Relaxed structures: AgCd2GaS2Se2

In AgCd2GaS2Se2, every Cd atom was replaced by Zn or Hg. Each began in the structure of AgCd2GaS2Se2, and the atoms and the lattice relaxed within its symmetry.

AgCd2GaS2Se2 (Cm), relaxed in HSE06 (VASP):
{"group": "Cm", "cell": {"a": 15.174, "b": 4.085, "c": 7.312, "beta": 116.37}, "sites": [["Ag", "2a", 0.0022, 0, 0.0005], ["Cd", "2a", 0.2614, 0, 0.576], ["Cd", "2a", 0.2823, 0.5, 0.1271], ["Ga", "2a", 0.0137, 0.5, 0.5426], ["S", "2a", 0.4475, 0, 0.7634], ["S", "2a", 0.4709, 0.5, 0.3375], ["Se", "2a", 0.1932, 0.5, 0.7087], ["Se", "2a", 0.1963, 0, 0.1882]]}

AgCd2GaS2Se2 (Cm), relaxed in PBEsol (VASP):
{"group": "Cm", "cell": {"a": 14.985, "b": 4.063, "c": 7.141, "beta": 115.91}, "sites": [["Ag", "2a", 0.0019, 0, 0.9986], ["Cd", "2a", 0.2155, 0, 0.8691], ["Cd", "2a", 0.2378, 0.5, 0.4271], ["Ga", "2a", 0.485, 0, 0.4559], ["S", "2a", 0.0281, 0, 0.6658], ["S", "2a", 0.0519, 0.5, 0.2274], ["Se", "2a", 0.3048, 0, 0.2906], ["Se", "2a", 0.3074, 0.5, 0.8214]]}

AgZn2GaS2Se2 (Cm), relaxed in r2SCAN (VASP):
{"group": "Cm", "cell": {"a": 14.53, "b": 3.93, "c": 6.968, "beta": 116.65}, "sites": [["Ag", "2a", 0.493, 0.5, 0.988], ["Ga", "2a", 0.489, 0, 0.4641], ["S", "2a", 0.0404, 0, 0.6805], ["S", "2a", 0.0589, 0.5, 0.2366], ["Se", "2a", 0.2926, 0.5, 0.7985], ["Se", "2a", 0.2993, 0, 0.2904], ["Zn", "2a", 0.2231, 0, 0.8789], ["Zn", "2a", 0.236, 0.5, 0.4189]]}

AgHg2GaS2Se2 (Cm), relaxed in r2SCAN (VASP):
{"group": "Cm", "cell": {"a": 15.171, "b": 4.084, "c": 7.226, "beta": 114.89}, "sites": [["Ag", "2a", 0.0043, 0, 0.02], ["Ga", "2a", 0.4809, 0, 0.4547], ["Hg", "2a", 0.2016, 0, 0.8176], ["Hg", "2a", 0.2496, 0.5, 0.4394], ["S", "2a", 0.0209, 0, 0.6647], ["S", "2a", 0.0587, 0.5, 0.2495], ["Se", "2a", 0.3068, 0, 0.2782], ["Se", "2a", 0.3096, 0.5, 0.8318]]}

AgHg2GaS2Se2 (Cm), held on the lattice of AgCd2GaS2Se2, relaxed in HSE06 (VASP):
{"group": "Cm", "cell": {"a": 15.178, "b": 4.086, "c": 7.31, "beta": 116.36}, "sites": [["Ag", "2a", 0.0032, 0, 0.0176], ["Ga", "2a", 0.4824, 0, 0.4552], ["Hg", "2a", 0.2065, 0, 0.8318], ["Hg", "2a", 0.2473, 0.5, 0.4345], ["S", "2a", 0.0231, 0, 0.6636], ["S", "2a", 0.0567, 0.5, 0.2493], ["Se", "2a", 0.3052, 0, 0.2801], ["Se", "2a", 0.3081, 0.5, 0.8237]]}

AgHg2GaS2Se2 (Cm), held on the lattice of AgCd2GaS2Se2, relaxed in PBEsol (VASP):
{"group": "Cm", "cell": {"a": 14.985, "b": 4.063, "c": 7.141, "beta": 115.91}, "sites": [["Ag", "2a", 0.0068, 0, 0.016], ["Ga", "2a", 0.4812, 0, 0.4535], ["Hg", "2a", 0.2047, 0, 0.8296], ["Hg", "2a", 0.2473, 0.5, 0.4388], ["S", "2a", 0.0211, 0, 0.6667], ["S", "2a", 0.0565, 0.5, 0.2401], ["Se", "2a", 0.3028, 0, 0.276], ["Se", "2a", 0.312, 0.5, 0.8351]]}

AgHg2GaS2Se2 (Cm), held on the lattice of AgCd2GaS2Se2, relaxed in r2SCAN (VASP):
{"group": "Cm", "cell": {"a": 15.102, "b": 4.078, "c": 7.262, "beta": 116.05}, "sites": [["Ag", "2a", 0.0083, 0, 0.017], ["Ga", "2a", 0.4799, 0, 0.4522], ["Hg", "2a", 0.2035, 0, 0.8234], ["Hg", "2a", 0.2491, 0.5, 0.4421], ["S", "2a", 0.0203, 0, 0.6623], ["S", "2a", 0.0568, 0.5, 0.2482], ["Se", "2a", 0.3032, 0, 0.2769], ["Se", "2a", 0.3113, 0.5, 0.8339]]}
